Crystal record: MgAg2SnSSe3 (Cm)

This crystal was modelled from MgAg2SiSSe3 (Cm) by replacing Si by Sn.

How was it computed?
HSE06: hybrid DFT (our DFT code), gave the structure
r2SCAN: meta-GGA DFT (our DFT code), relaxed for itself
MACE-MPA-0: machine-learned potential, relaxed for itself

Computing times, on virtual CPUs of a shared Intel Xeon server
Method | k-points | One run
HSE06 (our DFT code) | 5×5×5 | 3.4 min on 4 CPUs
HSE06 (VASP) | 3×3×3 | not given
r2SCAN (our DFT code) | 5×5×5 | 3.4 min on 1 CPU
HLE17 (VASP) | 5×5×5 | not given
MS2 (VASP) | 5×5×5 | not given
M06-2X (VASP) | 3×3×3 | not given
MACE-MPA-0 | n/a | under 1 s on 1 CPU
One run is the wall time to compute the 8-atom cell from scratch, at fixed geometry with those k-points, plus any analysis of its bands, orbitals and charges, which differs between methods. Semilocal runs correct the energies, forces and stresses of HSE06 (VASP) for a coarse k-mesh, and a single run's time leaves them out.

The formation energy's elemental references include the S8 molecule.

What does the calculation predict?
Band gap (eV): HSE06 gives 1.15, r2SCAN gives 0.56
Formation energy (eV/atom): HSE06 gives −0.610, r2SCAN gives −0.602, MACE-MPA-0 gives −0.506
Volume per atom (Å³): HSE06 gives 26.67, r2SCAN gives 26.46, MACE-MPA-0 gives 27.36
Bulk modulus (GPa): MACE-MPA-0 gives 42

In HSE06 the gap is direct; the valence edge is mainly Se p and Ag d. M06-2X typically makes a semiconductor's gap 2.3 eV too wide. The hybrid M06-2X in the program VASP disagrees on the band gap, giving 3.69 eV. Local-orbital LDA in the program GPAW disagrees on the band gap, giving 0.00 eV.

What is known of its stability?
At 0 K, PBEsol in our DFT code finds no imaginary vibration at the zone centre.

Where are the atoms?
data_MgAg2SnSSe3
_symmetry_space_group_name_H-M 'Cm'
_symmetry_Int_Tables_number 8
_cell_length_a 8.266
_cell_length_b 8.361
_cell_length_c 7.423
_cell_angle_alpha 90
_cell_angle_beta 123.7
_cell_angle_gamma 90
loop_
_atom_site_label
_atom_site_fract_x
_atom_site_fract_y
_atom_site_fract_z
Mg1 0.5159 0 0.5205
Sn1 0.0021 0 0.5119
S1 0.8757 0 0.74
Se1 0.3721 0 0.7578
Se2 0.3847 0.2522 0.2734
Ag1 0.4981 0.264 0.0007